Relaxed structures: BaSi6N8

Biaxial strain was applied to BaSi6N8 in the (100) plane. Positive strain is tensile. Indices refer to the conventional cell of the ordered crystal (Imm2). The atoms and the rest of the lattice relaxed, so that the only stress is the imposed one.

BaSi6N8 (Imm2), relaxed in r2SCAN (VASP):
{"group": "Imm2", "cell": {"a": 7.935, "b": 9.353, "c": 4.84}, "sites": [["Ba", "2a", 0, 0, 0.1638], ["N", "4c", 0.2153, 0, 0.7084], ["N", "4d", 0, 0.3177, 0.302], ["N", "8e", 0.1795, 0.2983, 0.8006], ["Si", "4d", 0, 0.3716, 0.647], ["Si", "8e", 0.2011, 0.3391, 0.152]]}

BaSi6N8 (Imm2), relaxed in PBE (VASP):
{"group": "Imm2", "cell": {"a": 7.994, "b": 9.416, "c": 4.87}, "sites": [["Ba", "2a", 0, 0, 0.1621], ["N", "4c", 0.2147, 0, 0.7101], ["N", "4d", 0, 0.317, 0.3018], ["N", "8e", 0.1797, 0.2986, 0.8002], ["Si", "4d", 0, 0.3718, 0.6468], ["Si", "8e", 0.2011, 0.3393, 0.1521]]}

BaSi6N8 (Imm2), -1% biaxial strain in the (100) plane, relaxed in r2SCAN (VASP):
{"group": "Imm2", "cell": {"a": 7.984, "b": 9.259, "c": 4.791}, "sites": [["Ba", "2a", 0, 0, 0.8352], ["N", "4c", 0.2153, 0, 0.2869], ["N", "4d", 0, 0.3168, 0.7002], ["N", "8e", 0.1794, 0.2991, 0.2012], ["Si", "4d", 0, 0.3716, 0.3532], ["Si", "8e", 0.2007, 0.3388, 0.8477]]}

BaSi6N8 (Imm2), -1% biaxial strain in the (100) plane, relaxed in PBE (VASP):
{"group": "Imm2", "cell": {"a": 8.044, "b": 9.322, "c": 4.821}, "sites": [["Ba", "2a", 0, 0, 0.8368], ["N", "4c", 0.2148, 0, 0.2851], ["N", "4d", 0, 0.316, 0.7003], ["N", "8e", 0.1796, 0.2994, 0.2015], ["Si", "4d", 0, 0.3718, 0.3535], ["Si", "8e", 0.2006, 0.339, 0.8476]]}

BaSi6N8 (Imm2), -0.5% biaxial strain in the (100) plane, relaxed in r2SCAN (VASP):
{"group": "Imm2", "cell": {"a": 7.959, "b": 9.306, "c": 4.816}, "sites": [["Ba", "2a", 0, 0, 0.1642], ["N", "4c", 0.2153, 0, 0.7107], ["N", "4d", 0, 0.3172, 0.3009], ["N", "8e", 0.1794, 0.2987, 0.7997], ["Si", "4d", 0, 0.3716, 0.6469], ["Si", "8e", 0.2009, 0.339, 0.1521]]}

BaSi6N8 (Imm2), -0.5% biaxial strain in the (100) plane, relaxed in PBE (VASP):
{"group": "Imm2", "cell": {"a": 8.019, "b": 9.369, "c": 4.846}, "sites": [["Ba", "2a", 0, 0, 0.8374], ["N", "4c", 0.2147, 0, 0.2875], ["N", "4d", 0, 0.3164, 0.6992], ["N", "8e", 0.1796, 0.299, 0.2006], ["Si", "4d", 0, 0.3718, 0.3534], ["Si", "8e", 0.2009, 0.3392, 0.8478]]}

BaSi6N8 (Imm2), +0.5% biaxial strain in the (100) plane, relaxed in r2SCAN (VASP):
{"group": "Imm2", "cell": {"a": 7.911, "b": 9.4, "c": 4.864}, "sites": [["Ba", "2a", 0, 0, 0.1633], ["N", "4c", 0.2153, 0, 0.706], ["N", "4d", 0, 0.3182, 0.3031], ["N", "8e", 0.1796, 0.298, 0.8014], ["Si", "4d", 0, 0.3715, 0.6471], ["Si", "8e", 0.2014, 0.3393, 0.1518]]}

BaSi6N8 (Imm2), +0.5% biaxial strain in the (100) plane, relaxed in PBE (VASP):
{"group": "Imm2", "cell": {"a": 7.97, "b": 9.463, "c": 4.894}, "sites": [["Ba", "2a", 0, 0, 0.1617], ["N", "4c", 0.2147, 0, 0.7077], ["N", "4d", 0, 0.3175, 0.3029], ["N", "8e", 0.1798, 0.2982, 0.801], ["Si", "4d", 0, 0.3717, 0.6469], ["Si", "8e", 0.2013, 0.3394, 0.1519]]}

BaSi6N8 (Imm2), +1% biaxial strain in the (100) plane, relaxed in r2SCAN (VASP):
{"group": "Imm2", "cell": {"a": 7.887, "b": 9.447, "c": 4.888}, "sites": [["Ba", "2a", 0, 0, 0.1629], ["N", "4c", 0.2153, 0, 0.7036], ["N", "4d", 0, 0.3187, 0.3041], ["N", "8e", 0.1796, 0.2976, 0.8022], ["Si", "4d", 0, 0.3715, 0.6473], ["Si", "8e", 0.2016, 0.3394, 0.1517]]}

BaSi6N8 (Imm2), +1% biaxial strain in the (100) plane, relaxed in PBE (VASP):
{"group": "Imm2", "cell": {"a": 7.946, "b": 9.51, "c": 4.919}, "sites": [["Ba", "2a", 0, 0, 0.1614], ["N", "4c", 0.2147, 0, 0.7053], ["N", "4d", 0, 0.318, 0.304], ["N", "8e", 0.1799, 0.2979, 0.8018], ["Si", "4d", 0, 0.3717, 0.6471], ["Si", "8e", 0.2016, 0.3396, 0.1518]]}

BaSi6N8 (Imm2), +1% biaxial strain in the (100) plane, other dimensions held, relaxed in r2SCAN (VASP):
{"group": "Imm2", "cell": {"a": 7.935, "b": 9.447, "c": 4.888}, "sites": [["Ba", "2a", 0, 0, 0.1604], ["N", "4c", 0.2168, 0, 0.7041], ["N", "4d", 0, 0.3181, 0.304], ["N", "8e", 0.1791, 0.2971, 0.8023], ["Si", "4d", 0, 0.371, 0.6476], ["Si", "8e", 0.201, 0.3392, 0.1519]]}

BaSi6N8 (Imm2), +1% biaxial strain in the (100) plane, other dimensions held, relaxed in PBE (VASP):
{"group": "Imm2", "cell": {"a": 7.994, "b": 9.51, "c": 4.919}, "sites": [["Ba", "2a", 0, 0, 0.1584], ["N", "4c", 0.2162, 0, 0.7058], ["N", "4d", 0, 0.3174, 0.3039], ["N", "8e", 0.1794, 0.2973, 0.802], ["Si", "4d", 0, 0.3712, 0.6474], ["Si", "8e", 0.201, 0.3394, 0.152]]}
